Relaxed structures: NbCoCuAl

In NbCoCuAl, every Co atom was replaced by Ni, Ru or Ir. Each began in the structure of NbCoCuAl, and the atoms and the lattice relaxed within its symmetry.

NbCoCuAl (F-43m), relaxed in PBEsol (VASP):
{"group": "F-43m", "cell": {"a": 5.947}, "sites": [["Al", "4b", 0, 0, 0.5], ["Co", "4c", 0.25, 0.25, 0.25], ["Cu", "4d", 0.25, 0.25, 0.75], ["Nb", "4a", 0, 0, 0]]}

NbCoCuAl (F-43m), relaxed in LDA (GPAW):
{"group": "F-43m", "cell": {"a": 5.894}, "sites": [["Al", "4b", 0, 0, 0.5], ["Co", "4c", 0.25, 0.25, 0.25], ["Cu", "4d", 0.25, 0.25, 0.75], ["Nb", "4a", 0, 0, 0]]}

NbCoCuAl (F-43m), relaxed in r2SCAN-L (VASP):
{"group": "F-43m", "cell": {"a": 5.984}, "sites": [["Al", "4b", 0, 0, 0.5], ["Co", "4c", 0.25, 0.25, 0.25], ["Cu", "4d", 0.25, 0.25, 0.75], ["Nb", "4a", 0, 0, 0]]}

NbCoCuAl (F-43m), relaxed in TPSS (VASP):
{"group": "F-43m", "cell": {"a": 5.972}, "sites": [["Al", "4b", 0, 0, 0.5], ["Co", "4c", 0.25, 0.25, 0.25], ["Cu", "4d", 0.25, 0.25, 0.75], ["Nb", "4a", 0, 0, 0]]}

NbNiCuAl (F-43m), relaxed in LDA (GPAW):
{"group": "F-43m", "cell": {"a": 5.922}, "sites": [["Al", "4b", 0, 0, 0.5], ["Cu", "4d", 0.25, 0.25, 0.75], ["Nb", "4a", 0, 0, 0], ["Ni", "4c", 0.25, 0.25, 0.25]]}

NbNiCuAl (F-43m), relaxed in r2SCAN-L (VASP):
{"group": "F-43m", "cell": {"a": 6.019}, "sites": [["Al", "4b", 0, 0, 0.5], ["Cu", "4d", 0.25, 0.25, 0.75], ["Nb", "4a", 0, 0, 0], ["Ni", "4c", 0.25, 0.25, 0.25]]}

NbNiCuAl (F-43m), relaxed in TPSS (VASP):
{"group": "F-43m", "cell": {"a": 6.004}, "sites": [["Al", "4b", 0, 0, 0.5], ["Cu", "4d", 0.25, 0.25, 0.75], ["Nb", "4a", 0, 0, 0], ["Ni", "4c", 0.25, 0.25, 0.25]]}

NbRuCuAl (F-43m), relaxed in PBEsol (VASP):
{"group": "F-43m", "cell": {"a": 6.105}, "sites": [["Al", "4b", 0, 0, 0.5], ["Cu", "4d", 0.25, 0.25, 0.75], ["Nb", "4a", 0, 0, 0], ["Ru", "4c", 0.25, 0.25, 0.25]]}

NbRuCuAl (F-43m), relaxed in LDA (GPAW):
{"group": "F-43m", "cell": {"a": 6.055}, "sites": [["Al", "4b", 0, 0, 0.5], ["Cu", "4d", 0.25, 0.25, 0.75], ["Nb", "4a", 0, 0, 0], ["Ru", "4c", 0.25, 0.25, 0.25]]}

NbRuCuAl (F-43m), relaxed in r2SCAN-L (VASP):
{"group": "F-43m", "cell": {"a": 6.151}, "sites": [["Al", "4b", 0, 0, 0.5], ["Cu", "4d", 0.25, 0.25, 0.75], ["Nb", "4a", 0, 0, 0], ["Ru", "4c", 0.25, 0.25, 0.25]]}

NbRuCuAl (F-43m), relaxed in TPSS (VASP):
{"group": "F-43m", "cell": {"a": 6.136}, "sites": [["Al", "4b", 0, 0, 0.5], ["Cu", "4d", 0.25, 0.25, 0.75], ["Nb", "4a", 0, 0, 0], ["Ru", "4c", 0.25, 0.25, 0.25]]}

NbIrCuAl (F-43m), relaxed in LDA (GPAW):
{"group": "F-43m", "cell": {"a": 6.086}, "sites": [["Al", "4b", 0, 0, 0.5], ["Cu", "4d", 0.25, 0.25, 0.75], ["Ir", "4c", 0.25, 0.25, 0.25], ["Nb", "4a", 0, 0, 0]]}

NbIrCuAl (F-43m), relaxed in r2SCAN-L (VASP):
{"group": "F-43m", "cell": {"a": 6.179}, "sites": [["Al", "4b", 0, 0, 0.5], ["Cu", "4d", 0.25, 0.25, 0.75], ["Ir", "4c", 0.25, 0.25, 0.25], ["Nb", "4a", 0, 0, 0]]}

NbIrCuAl (F-43m), relaxed in TPSS (VASP):
{"group": "F-43m", "cell": {"a": 6.163}, "sites": [["Al", "4b", 0, 0, 0.5], ["Cu", "4d", 0.25, 0.25, 0.75], ["Ir", "4c", 0.25, 0.25, 0.25], ["Nb", "4a", 0, 0, 0]]}

NbIrCuAl (F-43m), held on the lattice of NbCoCuAl, relaxed in r2SCAN (VASP):
{"group": "F-43m", "cell": {"a": 5.968}, "sites": [["Al", "4b", 0, 0, 0.5], ["Cu", "4d", 0.25, 0.25, 0.75], ["Ir", "4c", 0.25, 0.25, 0.25], ["Nb", "4a", 0, 0, 0]]}

NbIrCuAl (F-43m), held on the lattice of NbCoCuAl, relaxed in PBEsol (VASP):
{"group": "F-43m", "cell": {"a": 5.947}, "sites": [["Al", "4b", 0, 0, 0.5], ["Cu", "4d", 0.25, 0.25, 0.75], ["Ir", "4c", 0.25, 0.25, 0.25], ["Nb", "4a", 0, 0, 0]]}

NbIrCuAl (F-43m), held on the lattice of NbCoCuAl, relaxed in LDA (GPAW):
{"group": "F-43m", "cell": {"a": 5.894}, "sites": [["Al", "4b", 0, 0, 0.5], ["Cu", "4d", 0.25, 0.25, 0.75], ["Ir", "4c", 0.25, 0.25, 0.25], ["Nb", "4a", 0, 0, 0]]}

NbIrCuAl (F-43m), held on the lattice of NbCoCuAl, relaxed in r2SCAN-L (VASP):
{"group": "F-43m", "cell": {"a": 5.984}, "sites": [["Al", "4b", 0, 0, 0.5], ["Cu", "4d", 0.25, 0.25, 0.75], ["Ir", "4c", 0.25, 0.25, 0.25], ["Nb", "4a", 0, 0, 0]]}

NbIrCuAl (F-43m), held on the lattice of NbCoCuAl, relaxed in TPSS (VASP):
{"group": "F-43m", "cell": {"a": 5.972}, "sites": [["Al", "4b", 0, 0, 0.5], ["Cu", "4d", 0.25, 0.25, 0.75], ["Ir", "4c", 0.25, 0.25, 0.25], ["Nb", "4a", 0, 0, 0]]}
